Relaxed structures: TaMoIr2

In TaMoIr2, every Ir atom was replaced by Pd, Pt or Au. Each began in the structure of TaMoIr2, and the atoms and the lattice relaxed within its symmetry.

TaMoIr2 (Cmmm), relaxed in MS-B86bl (VASP):
{"group": "Cmmm", "cell": {"a": 5.572, "b": 7.76, "c": 2.794}, "sites": [["Ir", "4f", 0.25, 0.25, 0.5], ["Mo", "2b", 0, 0.5, 0], ["Ta", "2a", 0, 0, 0]]}

TaMoPd2 (Cmmm), relaxed in PBEsol (our DFT code):
{"group": "Cmmm", "cell": {"a": 5.473, "b": 8.1, "c": 2.747}, "sites": [["Mo", "2b", 0, 0.5, 0], ["Pd", "4f", 0.25, 0.25, 0.5], ["Ta", "2a", 0, 0, 0]]}

TaMoPd2 (Cmmm), relaxed in MS-B86bl (VASP):
{"group": "Cmmm", "cell": {"a": 5.488, "b": 8.137, "c": 2.755}, "sites": [["Mo", "2b", 0, 0.5, 0], ["Pd", "4f", 0.25, 0.25, 0.5], ["Ta", "2a", 0, 0, 0]]}

TaMoPt2 (Cmmm), relaxed in PBEsol (our DFT code):
{"group": "Cmmm", "cell": {"a": 5.49, "b": 8.141, "c": 2.754}, "sites": [["Mo", "2b", 0, 0.5, 0], ["Pt", "4f", 0.25, 0.25, 0.5], ["Ta", "2a", 0, 0, 0]]}

TaMoPt2 (Cmmm), relaxed in MS-B86bl (VASP):
{"group": "Cmmm", "cell": {"a": 5.488, "b": 8.172, "c": 2.751}, "sites": [["Mo", "2b", 0, 0.5, 0], ["Pt", "4f", 0.25, 0.25, 0.5], ["Ta", "2a", 0, 0, 0]]}

TaMoAu2 (Cmmm), relaxed in MS-B86bl (VASP):
{"group": "Cmmm", "cell": {"a": 5.549, "b": 8.515, "c": 2.787}, "sites": [["Au", "4f", 0.25, 0.25, 0.5], ["Mo", "2b", 0, 0.5, 0], ["Ta", "2a", 0, 0, 0]]}

TaMoAu2 (Cmmm), held on the lattice of TaMoIr2, relaxed in r2SCAN (our DFT code):
{"group": "Cmmm", "cell": {"a": 5.597, "b": 7.771, "c": 2.809}, "sites": [["Au", "4f", 0.25, 0.25, 0.5], ["Mo", "2b", 0, 0.5, 0], ["Ta", "2a", 0, 0, 0]]}

TaMoAu2 (Cmmm), held on the lattice of TaMoIr2, relaxed in MS-B86bl (VASP):
{"group": "Cmmm", "cell": {"a": 5.572, "b": 7.76, "c": 2.794}, "sites": [["Au", "4f", 0.25, 0.25, 0.5], ["Mo", "2b", 0, 0.5, 0], ["Ta", "2a", 0, 0, 0]]}
